Relaxed structures from a DFT study of P on O's site in LiTaO3 (R3c)

They can include metastable forms and reference structures, such as a clean host or a free molecule. Learned potentials proposed many of the starting structures, and made any amorphous part.

A periodic cell (Li16O47PTa16, charge +6, atomic moments summing to 0.5 μB), relaxed in r2SCAN:
80
Lattice="5.1374 -8.8982 0 -5.1374 -8.8982 0 -5.1374 -2.9661 -9.201" pbc="T T T"
Li -7.685 -16.286 -9.198
Li -5.127 -11.863 -9.192
Ta -7.645 -10.318 -8.527
Ta -2.645 -10.345 -8.503
Ta -5.125 -6.036 -8.525
Ta -5.144 -14.801 -8.385
O -4.319 -4.46 -7.553
O -4.247 -19.36 -7.486
O -1.555 -15.013 -7.455
O -1.652 -11.752 -7.456
O -6.755 -11.625 -7.467
O -4.259 -10.573 -7.502
O -1.956 -8.905 -7.462
O -7.045 -8.802 -7.515
O -4.104 -7.283 -7.509
O -4.112 -16.084 -7.416
O -6.733 -15.067 -7.369
O -4.546 -13.294 -7.385
Li -5.174 -17.662 -7.115
Li -7.55 -13.369 -7.006
Li -2.652 -13.422 -7.005
Li -5.139 -8.882 -6.847
Ta 0.05 -11.934 -6.681
Ta -2.52 -16.373 -6.18
Ta -5.13 -11.75 -6.169
Ta -2.653 -7.444 -6.152
Li -5.152 -14.817 -5.405
O -3.576 -17.645 -5.154
O -3.138 -14.725 -5.241
O -6.235 -13.125 -5.226
O -5.814 -10.291 -5.167
O -3.614 -8.748 -5.168
O -0.921 -7.752 -5.216
O -6.056 -7.613 -5.167
O -0.811 -13.019 -5.081
O -3.534 -12.026 -5.117
O 1.372 -11.984 -5.072
O -3.221 -5.909 -5.122
Li 2.567 -10.377 -4.592
Li -5.136 -5.997 -4.576
Li -2.754 -10.335 -4.456
P -0.002 -11.959 -4
Ta -2.68 -13.422 -3.916
Ta 0.016 -8.728 -3.859
Ta -2.446 -4.483 -3.908
Ta -5.178 -8.876 -3.85
O 0.657 -10.596 -3.208
O 0.715 -13.137 -3.069
O -1.474 -11.847 -3.137
O -1.626 -9.145 -2.958
O -1.687 -18.037 -2.866
O -1.586 -14.617 -2.89
O -4.095 -10.184 -2.883
O -4.552 -7.307 -2.885
O -1.979 -2.919 -2.894
O -4.206 -13.512 -2.838
O 0.687 -7.394 -2.81
O -1.607 -5.766 -2.843
Li -5.087 -11.811 -2.34
Li -2.639 -7.394 -2.329
Li 2.598 -7.446 -2.257
Li -0.009 -11.814 -1.707
Ta -0.003 -5.9 -1.564
Ta -0.089 -14.817 -1.536
Ta 2.653 -10.43 -1.506
Ta -2.547 -10.303 -1.537
O -3.541 -11.701 -0.669
Li -5.123 -8.858 -0.718
O -1.021 -16.126 -0.583
O 1.918 -8.87 -0.631
O -3.203 -8.833 -0.602
O -1.004 -7.238 -0.595
O -3.525 -6.103 -0.64
O 1.626 -6.125 -0.572
O -0.677 -4.393 -0.592
O -0.896 -1.662 -0.562
O -0.634 -13.271 -0.54
O 1.551 -11.663 -0.55
O -0.935 -10.572 -0.536
Li 2.506 -13.331 -0.005
